Relaxed structures: PdNiGeSi

Films of PdNiGeSi with (010) faces were cut to different thicknesses. Each has the bulk's composition, and bare surfaces. Indices refer to the conventional cell of the ordered crystal (Pmc21). The in-plane lattice was held at the bulk's, and all atoms relaxed.

PdNiGeSi (Pmc21), relaxed in LDA (VASP):
{"group": "Pmc2_1", "cell": {"a": 3.416, "b": 5.906, "c": 5.379}, "sites": [["Ge", "2b", 0.5, 0.1883, 0.8225], ["Ni", "2b", 0.5, 0.4462, 0.4923], ["Pd", "2a", 0, 0.073, 0.497], ["Si", "2a", 0, 0.3574, 0.1882]]}

The (010) surface of PdNiGeSi (Pmc21), 5.9 Å film, relaxed in LDA (VASP):
8
Lattice="5.3789 0 0 0 3.4155 0 0 0 18.0431" pbc="T T F"
Pd 2.74 0 6.725
Ge 4.468 1.708 7.1
Si 0.949 0 8.206
Ni 2.601 1.708 8.702
Ni 5.291 1.708 9.341
Si 3.638 0 9.837
Ge 1.778 1.708 10.943
Pd 0.05 0 11.318

The (010) surface of PdNiGeSi (Pmc21), 11.8 Å film, relaxed in LDA (VASP):
16
Lattice="5.3789 0 0 0 3.4155 0 0 0 23.9483" pbc="T T F"
Pd 2.775 0 6.743
Ge 4.523 1.708 7.081
Si 0.957 0 8.18
Ni 2.647 1.708 8.709
Ni 5.29 1.708 9.352
Si 3.687 0 9.845
Ge 1.691 1.708 10.847
Pd 5.324 0 11.566
Pd 2.635 0 12.382
Ge 4.381 1.708 13.101
Si 0.997 0 14.104
Ni 2.601 1.708 14.596
Ni 5.336 1.708 15.24
Si 3.647 0 15.768
Ge 1.833 1.708 16.867
Pd 0.086 0 17.205

The (010) surface of PdNiGeSi (Pmc21), 17.7 Å film, relaxed in LDA (VASP):
24
Lattice="5.3789 0 0 0 3.4155 0 0 0 29.8536" pbc="T T F"
Pd 2.79 0 6.75
Ge 4.541 1.708 7.08
Si 0.965 0 8.175
Ni 2.659 1.708 8.713
Ni 5.31 1.708 9.353
Si 3.705 0 9.833
Ge 1.711 1.708 10.854
Pd 5.335 0 11.558
Pd 2.645 0 12.4
Ge 4.393 1.708 13.091
Si 0.983 0 14.081
Ni 2.616 1.708 14.604
Ni 5.305 1.708 15.249
Si 3.672 0 15.773
Ge 1.703 1.708 16.762
Pd 5.334 0 17.453
Pd 2.646 0 18.296
Ge 4.4 1.708 19
Si 1.016 0 20.02
Ni 2.621 1.708 20.501
Ni 5.348 1.708 21.141
Si 3.654 0 21.679
Ge 1.851 1.708 22.774
Pd 0.101 0 23.104
